Relaxed structures: TiNbRu2

Shear strain was applied to TiNbRu2 between [110] and [001]. The strain is the decrease of the right angle between them, in hundredths of a radian. Only the atoms relaxed in the strained cells.

TiNbRu2 (P4/mmm), relaxed in PBE (GPAW):
{"group": "P4/mmm", "cell": {"a": 3.091, "c": 6.376}, "sites": [["Nb", "1b", 0, 0, 0.5], ["Ru", "2h", 0.5, 0.5, 0.2373], ["Ti", "1a", 0, 0, 0]]}

TiNbRu2 (P4/mmm), +1.2% shear strain between [110] and [001], relaxed in PBE (GPAW):
{"group": "C2/m", "cell": {"a": 4.371, "b": 4.371, "c": 6.376, "beta": 90.69}, "sites": [["Nb", "2c", 0, 0, 0.5], ["Ru", "4i", 0.0002, 0.5, 0.2373], ["Ti", "2a", 0, 0, 0]]}

TiNbRu2 (P4/mmm), +2.4% shear strain between [110] and [001], relaxed in PBE (GPAW):
{"group": "C2/m", "cell": {"a": 4.372, "b": 4.371, "c": 6.377, "beta": 91.38}, "sites": [["Nb", "2c", 0, 0, 0.5], ["Ru", "4i", 0.0004, 0.5, 0.2373], ["Ti", "2a", 0, 0, 0]]}

TiNbRu2 (P4/mmm), +3.6% shear strain between [110] and [001], relaxed in PBE (GPAW):
{"group": "C2/m", "cell": {"a": 4.372, "b": 4.371, "c": 6.377, "beta": 92.06}, "sites": [["Nb", "2c", 0, 0, 0.5], ["Ru", "4i", 0.0005, 0.5, 0.2373], ["Ti", "2a", 0, 0, 0]]}
